Relaxed structures: Hf3Si2

In Hf3Si2, one Hf atom in 18 (6-fold site) was replaced by Ti or Zr. All runs used one cell of 30 atoms, in which the atoms and the lattice relaxed.

Ti substituting for Hf (6-fold site) in Hf3Si2 (P4/mbm), 1 in 18, relaxed in r2SCAN (VASP):
{"group": "Amm2", "cell": {"a": 10.908, "b": 9.888, "c": 9.873}, "sites": [["Hf", "2b", 0.5, 0, 0.8265], ["Hf", "4c", 0.1672, 0, 0.1738], ["Hf", "4c", 0.1677, 0, 0.8272], ["Hf", "4d", 0, 0.2499, 0.75], ["Hf", "4e", 0.5, 0.1734, 0.5004], ["Hf", "8f", 0.1681, 0.1735, 0.4994], ["Hf", "8f", 0.3358, 0.2496, 0.2501], ["Si", "2a", 0, 0, 0.3765], ["Si", "2a", 0, 0, 0.6237], ["Si", "4c", 0.3334, 0, 0.623], ["Si", "4c", 0.3374, 0, 0.3734], ["Si", "4d", 0, 0.1238, 0.0003], ["Si", "8f", 0.3354, 0.1227, 0.002], ["Ti", "2b", 0.5, 0, 0.1709]]}

Ti substituting for Hf (6-fold site) in Hf3Si2 (P4/mbm), 1 in 18, relaxed in PBEsol (VASP):
{"group": "Amm2", "cell": {"a": 10.764, "b": 9.863, "c": 9.843}, "sites": [["Hf", "2b", 0.5, 0, 0.8258], ["Hf", "4c", 0.1674, 0, 0.1745], ["Hf", "4c", 0.1677, 0, 0.8267], ["Hf", "4d", 0, 0.2499, 0.7499], ["Hf", "4e", 0.5, 0.174, 0.5005], ["Hf", "8f", 0.1681, 0.1741, 0.4993], ["Hf", "8f", 0.3358, 0.2497, 0.2502], ["Si", "2a", 0, 0, 0.3764], ["Si", "2a", 0, 0, 0.6238], ["Si", "4c", 0.3333, 0, 0.6229], ["Si", "4c", 0.338, 0, 0.373], ["Si", "4d", 0, 0.1239, 0.0003], ["Si", "8f", 0.3357, 0.1227, 0.0022], ["Ti", "2b", 0.5, 0, 0.1715]]}

Zr substituting for Hf (6-fold site) in Hf3Si2 (P4/mbm), 1 in 18, relaxed in r2SCAN (VASP):
{"group": "Amm2", "cell": {"a": 10.988, "b": 9.893, "c": 9.9}, "sites": [["Hf", "2b", 0.5, 0, 0.8268], ["Hf", "4c", 0.1663, 0, 0.1731], ["Hf", "4c", 0.1663, 0, 0.8266], ["Hf", "4d", 0, 0.25, 0.25], ["Hf", "4e", 0.5, 0.173, 0.5], ["Hf", "8f", 0.1662, 0.1733, 0.5002], ["Hf", "8f", 0.3323, 0.2499, 0.7499], ["Si", "2a", 0, 0, 0.3763], ["Si", "2a", 0, 0, 0.6236], ["Si", "4c", 0.3323, 0, 0.3771], ["Si", "4c", 0.3332, 0, 0.6238], ["Si", "4d", 0, 0.1236, 0.9999], ["Si", "8f", 0.3328, 0.1239, 0.9995], ["Zr", "2b", 0.5, 0, 0.1738]]}

Zr substituting for Hf (6-fold site) in Hf3Si2 (P4/mbm), 1 in 18, relaxed in PBEsol (VASP):
{"group": "Amm2", "cell": {"a": 10.832, "b": 9.87, "c": 9.874}, "sites": [["Hf", "2b", 0.5, 0, 0.8261], ["Hf", "4c", 0.1663, 0, 0.1738], ["Hf", "4c", 0.1664, 0, 0.8259], ["Hf", "4d", 0, 0.25, 0.25], ["Hf", "4e", 0.5, 0.1737, 0.4999], ["Hf", "8f", 0.1663, 0.174, 0.5002], ["Hf", "8f", 0.3325, 0.2499, 0.7499], ["Si", "2a", 0, 0, 0.3763], ["Si", "2a", 0, 0, 0.6237], ["Si", "4c", 0.3325, 0, 0.3768], ["Si", "4c", 0.3333, 0, 0.6238], ["Si", "4d", 0, 0.1237, 0.9999], ["Si", "8f", 0.333, 0.1239, 0.9997], ["Zr", "2b", 0.5, 0, 0.1744]]}
